Computed properties of SrCaGeS4 (Fdd2)

This crystal was built from Ca2GeS4 (Fddd) by replacing 50% of the Ca by Sr in an ordered pattern.

Method
Structure relaxed by HSE06 in the program VASP. Relaxed separately: r2SCAN (VASP) and the machine-learned potential PET-OMat-S.

Computing times, on virtual CPUs of a shared Intel Xeon server
Method | k-points | One run
HSE06 (VASP) | 2×2×2 | not given
r2SCAN (VASP) | 4×4×4 | not given
GLLB-SC (GPAW) | 4×4×4 | 20 min on 2 CPUs
LMBJ (VASP) | 4×4×4 | not given
r2SCAN0 (VASP) | 3×3×3 | not given
PET-OMat-S | n/a | under 1 s on 1 CPU
One run is the wall time to compute the 14-atom cell from scratch, at fixed geometry with those k-points, plus any analysis of its bands, orbitals and charges, which differs between methods. Semilocal runs correct the energies, forces and stresses of HSE06 (VASP) for a coarse k-mesh, and a single run's time leaves them out.

The formation energy's elemental references include the S8 molecule. The HSE06 k-mesh is coarse, which can put its gap about 0.05 eV off.

Structure
The crystal is orthorhombic (Fdd2). Its primitive cell in extended XYZ format, in Å:
14
Lattice="0 6.1714 7.7956 3.8354 0 7.7956 3.8354 6.1714 0" pbc="T T T"
S 5.203 4.807 8.859
S 4.597 10.673 10.438
S 2.679 7.587 9.051
S 7.121 7.892 10.63
S 4.991 7.587 6.54
S 4.386 7.892 12.756
S 2.468 4.807 6.732
S 6.909 10.673 12.949
Ca 1.918 0.623 3.898
Ca 3.835 9.88 7.796
Sr 3.835 2.351 7.796
Sr 1.918 5.437 3.898
Ge 5.753 9.267 11.693
Ge 3.835 6.181 7.796

Stability
At 0 K, PET-OMat-S finds no imaginary vibration in a supercell of 56 atoms.

Properties
Property | HSE06 | r2SCAN | PET-OMat-S
Band gap (eV) | 3.33 | 2.57 | n/a
Formation energy (eV/atom) | −1.488 | −1.586 | −1.382
Volume per atom (Å³) | 26.36 | 26.34 | 26.78
Bulk modulus (GPa) | n/a | n/a | 42
Harmonic-mean electron mass (m_e) | n/a | 0.658 | n/a
Harmonic-mean hole mass (m_e) | n/a | 0.90 | n/a

In HSE06 the gap is indirect; the conduction edge is mainly Ge s and S p. r2SCAN0 typically makes a semiconductor's gap 0.7 eV too wide. The hybrid r2SCAN0 in the program VASP disagrees on the band gap, giving 4.23 eV.